Relaxed structures: Zr3TiTe8

In Zr3TiTe8, every Zr atom was replaced by Mo, Sn or Hf. Each began in the structure of Zr3TiTe8, and the atoms and the lattice relaxed within its symmetry.

Mo3TiTe8 (C2/m), held on the lattice of Zr3TiTe8, spin-polarized, relaxed in rev-vdW-DF2 (VASP):
{"group": "C2/m", "cell": {"a": 27.296, "b": 3.889, "c": 6.751, "beta": 104.2}, "sites": [["Mo", "2d", 0, 0.5, 0.5], ["Mo", "4i", 0.2467, 0.5, 0.6776], ["Te", "4i", 0.0633, 0.5, 0.2286], ["Te", "4i", 0.0634, 0, 0.7297], ["Te", "4i", 0.1773, 0, 0.5155], ["Te", "4i", 0.1998, 0.5, 0.0299], ["Ti", "2a", 0, 0, 0]]}
